Relaxed structures: Ta3W2Cr3N4

Biaxial strain was applied to Ta3W2Cr3N4 in the (001) plane. Positive strain is tensile. Indices refer to the conventional cell of the ordered crystal (P4mm). The atoms and the rest of the lattice relaxed, so that the only stress is the imposed one.

Ta3W2Cr3N4 (P4mm), -1.2% biaxial strain in the (001) plane, relaxed in PBE (VASP):
{"group": "P4mm", "cell": {"a": 2.99, "c": 15.139}, "sites": [["Cr", "1a", 0, 0, 0.3775], ["Cr", "1a", 0, 0, 0.8904], ["Cr", "1b", 0.5, 0.5, 0.2899], ["N", "1a", 0, 0, 0.0286], ["N", "1a", 0, 0, 0.515], ["N", "1b", 0.5, 0.5, 0.1565], ["N", "1b", 0.5, 0.5, 0.6452], ["Ta", "1a", 0, 0, 0.6678], ["Ta", "1b", 0.5, 0.5, 0.0036], ["Ta", "1b", 0.5, 0.5, 0.4909], ["W", "1a", 0, 0, 0.1803], ["W", "1b", 0.5, 0.5, 0.7943]]}

Ta3W2Cr3N4 (P4mm), +1.2% biaxial strain in the (001) plane, relaxed in PBE (VASP):
{"group": "P4mm", "cell": {"a": 3.062, "c": 14.9}, "sites": [["Cr", "1a", 0, 0, 0.3776], ["Cr", "1a", 0, 0, 0.8888], ["Cr", "1b", 0.5, 0.5, 0.2902], ["N", "1a", 0, 0, 0.0271], ["N", "1a", 0, 0, 0.515], ["N", "1b", 0.5, 0.5, 0.1567], ["N", "1b", 0.5, 0.5, 0.6464], ["Ta", "1a", 0, 0, 0.6678], ["Ta", "1b", 0.5, 0.5, 0.0043], ["Ta", "1b", 0.5, 0.5, 0.4925], ["W", "1a", 0, 0, 0.1791], ["W", "1b", 0.5, 0.5, 0.7945]]}

Ta3W2Cr3N4 (P4mm), +2.4% biaxial strain in the (001) plane, relaxed in PBE (VASP):
{"group": "P4mm", "cell": {"a": 3.098, "c": 14.797}, "sites": [["Cr", "1a", 0, 0, 0.3775], ["Cr", "1a", 0, 0, 0.8883], ["Cr", "1b", 0.5, 0.5, 0.2903], ["N", "1a", 0, 0, 0.0266], ["N", "1a", 0, 0, 0.5148], ["N", "1b", 0.5, 0.5, 0.1569], ["N", "1b", 0.5, 0.5, 0.6467], ["Ta", "1a", 0, 0, 0.6678], ["Ta", "1b", 0.5, 0.5, 0.0047], ["Ta", "1b", 0.5, 0.5, 0.4932], ["W", "1a", 0, 0, 0.1785], ["W", "1b", 0.5, 0.5, 0.7946]]}

Ta3W2Cr3N4 (P4mm), +2.4% biaxial strain in the (001) plane, relaxed in r2SCAN (VASP):
{"group": "P4mm", "cell": {"a": 3.077, "c": 14.761}, "sites": [["Cr", "1a", 0, 0, 0.377], ["Cr", "1a", 0, 0, 0.8875], ["Cr", "1b", 0.5, 0.5, 0.2904], ["N", "1a", 0, 0, 0.0274], ["N", "1a", 0, 0, 0.5159], ["N", "1b", 0.5, 0.5, 0.1559], ["N", "1b", 0.5, 0.5, 0.6466], ["Ta", "1a", 0, 0, 0.669], ["Ta", "1b", 0.5, 0.5, 0.0036], ["Ta", "1b", 0.5, 0.5, 0.4919], ["W", "1a", 0, 0, 0.1798], ["W", "1b", 0.5, 0.5, 0.7951]]}

Ta3W2Cr3N4 (P4mm), +2.4% biaxial strain in the (001) plane, other dimensions held, relaxed in PBE (VASP):
{"group": "P4mm", "cell": {"a": 3.098, "c": 15.014}, "sites": [["Cr", "1a", 0, 0, 0.3778], ["Cr", "1a", 0, 0, 0.8885], ["Cr", "1b", 0.5, 0.5, 0.2898], ["N", "1a", 0, 0, 0.0265], ["N", "1a", 0, 0, 0.5149], ["N", "1b", 0.5, 0.5, 0.1569], ["N", "1b", 0.5, 0.5, 0.647], ["Ta", "1a", 0, 0, 0.6681], ["Ta", "1b", 0.5, 0.5, 0.0044], ["Ta", "1b", 0.5, 0.5, 0.4928], ["W", "1a", 0, 0, 0.1789], ["W", "1b", 0.5, 0.5, 0.7945]]}
